Relaxed structures: BaAu2GaSi

Films of BaAu2GaSi with (100) faces were cut to different thicknesses. Each has the bulk's composition, and bare surfaces. Indices refer to the conventional cell of the ordered crystal (P4/nmm). The in-plane lattice was held at the bulk's, and all atoms relaxed.

The (100) surface of BaAu2GaSi (P4/nmm), 4.5 Å film, relaxed in r2SCAN:
10
Lattice="4.5734 0 0 0 10.4746 0 0 0 15.2636" pbc="T T F"
Ba 2.286 2.159 6.026
Au 0 10.126 6.322
Si 2.286 9.415 6.562
Ga 0 5.738 7.027
Au 2.286 7.102 7.231
Au 0 3.372 8.032
Ga 2.286 4.736 8.237
Si 0 1.059 8.702
Au 2.286 0.348 8.942
Ba 0 8.315 9.238

The (100) surface of BaAu2GaSi (P4/nmm), 4.5 Å film, relaxed in PBEsol:
10
Lattice="4.5277 0 0 0 10.3715 0 0 0 15.2636" pbc="T T F"
Ba 2.264 2.14 6.051
Au 0 10.061 6.329
Si 2.264 9.33 6.589
Ga 0 5.702 6.992
Au 2.264 7.022 7.235
Au 0 3.349 8.029
Ga 2.264 4.67 8.272
Si 0 1.042 8.674
Au 2.264 0.311 8.935
Ba 0 8.231 9.213

The (100) surface of BaAu2GaSi (P4/nmm), 6.8 Å film, relaxed in r2SCAN:
15
Lattice="4.5734 0 0 0 10.4746 0 0 0 17.5273" pbc="T T F"
Au 0 10.229 6.181
Ba 2.286 2.447 6.309
Si 2.286 9.404 6.337
Ga 0 5.311 6.816
Au 2.286 6.881 6.791
Au 2.286 0.113 8.764
Si 0 1.117 8.764
Au 0 3.545 8.764
Ga 2.286 5.07 8.764
Ba 0 8.125 8.764
Ga 0 5.311 10.712
Au 2.286 6.881 10.736
Ba 2.286 2.447 11.218
Si 2.286 9.404 11.191
Au 0 10.229 11.346

The (100) surface of BaAu2GaSi (P4/nmm), 6.8 Å film, relaxed in PBEsol:
15
Lattice="4.5277 0 0 0 10.3715 0 0 0 17.5273" pbc="T T F"
Ba 2.264 2.457 6.355
Si 2.264 9.29 6.391
Au 0 10.222 6.378
Ga 0 5.261 6.768
Au 2.264 6.77 6.783
Au 2.264 0.048 8.764
Si 0 1.121 8.764
Au 0 3.549 8.764
Ga 2.264 4.989 8.764
Ba 0 7.954 8.764
Au 2.264 6.77 10.745
Ga 0 5.261 10.76
Si 2.264 9.29 11.136
Au 0 10.222 11.149
Ba 2.264 2.457 11.172

The (100) surface of BaAu2GaSi (P4/nmm), 9.1 Å film, relaxed in r2SCAN:
20
Lattice="4.5734 0 0 0 10.4746 0 0 0 19.7909" pbc="T T F"
Ba 2.286 2.517 6.335
Au 0 10.311 6.43
Ga 0 5.361 6.489
Si 2.286 9.4 6.475
Au 2.286 6.822 6.652
Si 0 1.291 8.607
Au 0 3.803 8.69
Ga 2.286 5.187 8.805
Ba 0 7.928 8.76
Au 2.286 0.087 8.884
Au 0 10.387 10.907
Ba 2.286 2.546 11.031
Ga 0 5.287 10.986
Au 2.286 6.671 11.101
Si 2.286 9.184 11.184
Au 0 3.652 13.139
Si 0 1.075 13.316
Ga 2.286 5.113 13.301
Au 2.286 0.164 13.361
Ba 0 7.958 13.456

The (100) surface of BaAu2GaSi (P4/nmm), 9.1 Å film, relaxed in PBEsol:
20
Lattice="4.5277 0 0 0 10.3715 0 0 0 19.7909" pbc="T T F"
Ba 2.263 2.508 6.392
Ga 0 5.322 6.496
Si 2.263 9.263 6.526
Au 2.263 6.731 6.632
Au 0 10.248 6.573
Si 0 1.314 8.684
Au 0 3.791 8.686
Ga 2.263 5.144 8.804
Ba 0 7.819 8.775
Au 2.263 0.051 8.861
Au 0 10.321 10.929
Ba 2.263 2.552 11.016
Ga 0 5.228 10.987
Au 2.263 6.58 11.105
Si 2.263 9.058 11.107
Au 2.263 0.124 13.218
Au 0 3.641 13.159
Si 0 1.109 13.265
Ga 2.263 5.049 13.295
Ba 0 7.863 13.399
